Relaxed structures: Ga4P3Sb

In Ga4P3Sb, every P atom was replaced by N or As. Each began in the structure of Ga4P3Sb, and the atoms and the lattice relaxed within its symmetry.

Ga4P3Sb (Amm2), relaxed in PBEsol (VASP):
{"group": "Amm2", "cell": {"a": 3.961, "b": 7.94, "c": 11.236}, "sites": [["Ga", "2a", 0, 0, 0.5156], ["Ga", "2a", 0, 0, 0.9981], ["Ga", "4e", 0.5, 0.2364, 0.7435], ["P", "2b", 0.5, 0, 0.8738], ["P", "4d", 0, 0.2494, 0.1252], ["Sb", "2b", 0.5, 0, 0.3749]]}

Ga4N3Sb (Amm2), unstable to distortion according to a learned potential, relaxed in PBEsol (VASP):
{"group": "Amm2", "cell": {"a": 3.253, "b": 7.514, "c": 10.206}, "sites": [["Ga", "2a", 0, 0, 0.5432], ["Ga", "2a", 0, 0, 0.9929], ["Ga", "4e", 0.5, 0.2009, 0.738], ["N", "2b", 0.5, 0, 0.8731], ["N", "4d", 0, 0.2226, 0.6322], ["Sb", "2b", 0.5, 0, 0.3504]]}

Ga4As3Sb (Amm2), relaxed in WC (SIESTA):
{"group": "Amm2", "cell": {"a": 4.11, "b": 8.232, "c": 11.637}, "sites": [["As", "2b", 0.5, 0, 0.8744], ["As", "4d", 0, 0.2496, 0.1251], ["Ga", "2a", 0, 0, 0.5099], ["Ga", "2a", 0, 0, 0.999], ["Ga", "4e", 0.5, 0.2409, 0.7459], ["Sb", "2b", 0.5, 0, 0.3748]]}

Ga4As3Sb (Amm2), held on the lattice of Ga4P3Sb, relaxed in PBEsol (VASP):
{"group": "Amm2", "cell": {"a": 3.961, "b": 7.942, "c": 11.233}, "sites": [["As", "2b", 0.5, 0, 0.8745], ["As", "4d", 0, 0.2482, 0.125], ["Ga", "2a", 0, 0, 0.511], ["Ga", "2a", 0, 0, 0.9986], ["Ga", "4e", 0.5, 0.2406, 0.7455], ["Sb", "2b", 0.5, 0, 0.3749]]}
